Relaxed structures: B4N3P

In B4N3P, every P atom was replaced by As or Sb. Each began in the structure of B4N3P, and the atoms and the lattice relaxed within its symmetry.

B4N3As (Imm2), unstable to distortion according to a learned potential, relaxed in PBE+D3(BJ) (VASP):
{"group": "Imm2", "cell": {"a": 2.708, "b": 13.244, "c": 4.84}, "sites": [["As", "2a", 0, 0, 0.3199], ["B", "2a", 0, 0, 0.9468], ["B", "2b", 0, 0.5, 0.0535], ["B", "4d", 0, 0.2502, 0.0037], ["N", "2b", 0, 0.5, 0.3362], ["N", "4d", 0, 0.2493, 0.6681]]}

B4N3Sb (Imm2), unstable to distortion according to a learned potential, relaxed in PBE+D3(BJ) (VASP):
{"group": "Imm2", "cell": {"a": 2.654, "b": 12.907, "c": 6.233}, "sites": [["B", "2a", 0, 0, 0.0613], ["B", "2b", 0, 0.5, 0.8955], ["B", "4d", 0, 0.2361, 0.9195], ["N", "2b", 0, 0.5, 0.6645], ["N", "4d", 0, 0.2582, 0.4219], ["Sb", "2a", 0, 0, 0.6959]]}

B4N3As (Imm2), held on the lattice of B4N3P, relaxed in PBE+D3(BJ) (VASP):
{"group": "Imm2", "cell": {"a": 2.671, "b": 13.363, "c": 4.725}, "sites": [["As", "2a", 0, 0, 0.3205], ["B", "2a", 0, 0, 0.9467], ["B", "2b", 0, 0.5, 0.0548], ["B", "4d", 0, 0.2502, 0.0016], ["N", "2b", 0, 0.5, 0.3396], ["N", "4d", 0, 0.2493, 0.6676]]}
